Relaxed structures: Ge3Si3N8

One point defect at a time was put into Ge3Si3N8: Ge-on-Si antisite; O interstitial. The perfect cell has 28 atoms. Its lattice was held, and the atoms relaxed.

A neutral O interstitial in Ge3Si3N8 (P-6), 28-atom cell, relaxed in PBEsol (Quantum ESPRESSO):
29
Lattice="0 0 5.9912 7.8368 0 0 3.9184 6.7869 0" pbc="T T T"
Si 5.187 1.181 0.052
Si 2.249 1.616 0.052
N 6.65 2.114 0.052
N 3.848 2.293 0.052
Si 4.189 4.042 0.052
N 10.377 4.825 0.052
O 3.623 5.834 0.052
N 6.277 6.66 0.052
N 5.174 0.246 1.549
N 1.444 2.094 1.542
Ge 7.511 2.67 1.549
N 4.996 4.298 1.591
N 7.751 4.493 1.559
Ge 9.404 5.221 1.604
Ge 6.295 5.62 1.556
Si 5.202 1.16 3.047
Si 2.218 1.61 3.047
N 6.689 2.047 3.047
N 3.834 2.221 3.047
Si 4.132 3.921 3.047
N 10.427 4.766 3.047
N 6.21 6.662 3.047
N 5.174 0.246 4.546
Ge 7.511 2.67 4.546
N 4.996 4.298 4.504
N 7.751 4.493 4.536
Ge 9.404 5.221 4.491
Ge 6.295 5.62 4.539
N 1.444 2.094 4.553
